Crystal record: TiTaO4 (Pmma)

This crystal was derived from TiVO4 (P21/m; itself made from VO2 by substitution) by replacing V by Ta.

Method
Structure relaxed by PBEsol in the program VASP. Relaxed separately: the machine-learned potential PET-OMat-S.

Computing times, on virtual CPUs of a shared server
Method | k-points | One run
PBEsol (VASP) | 6×9×4 | 2.6 min on 6 CPUs
PET-OMat-S | n/a | under 1 s on 1 CPU
One run is the wall time to compute the 12-atom cell from scratch, at fixed geometry with those k-points, plus any analysis of its bands, orbitals and charges, which differs between methods.

The density of states is a broadened average over interpolated bands, and can be 20% or more from the value at the Fermi level itself. The orbitals' densities at the program's own Fermi level add up to more than the PBEsol density of states. Two such values in three are over 10% too low, and some by half.

Properties
Property | PBEsol | PET-OMat-S
Formation energy (eV/atom) | −2.815 | n/a
Volume per atom (Å³) | 17.63 | 18.53
Bulk modulus (GPa) | n/a | 94
Density of states within 0.4 eV of E_F (states/eV per atom) | 0.34 | n/a

It has no band gap in PBEsol, and the states at the Fermi level are mainly Ti d and Ta d.

Experiment
A sample of this composition has been made, with a cell that fits P42/mnm (quoted by Hiroi, 2015).

Stability
At 0 K, PET-OMat-S finds no imaginary vibration in a supercell of 48 atoms.

Structure
data_TiTaO4
_symmetry_space_group_name_H-M 'Pmma'
_symmetry_Int_Tables_number 51
_cell_length_a 3.921
_cell_length_b 6.38
_cell_length_c 8.459
_cell_angle_alpha 90
_cell_angle_beta 90
_cell_angle_gamma 90
loop_
_atom_site_label
_atom_site_fract_x
_atom_site_fract_y
_atom_site_fract_z
O1 0.25 0 0.113
O2 0.75 0.2672 0.2211
O3 0.25 0.5 0.4098
Ti1 0.75 0 0.1114
Ta1 0.25 0.5 0.6558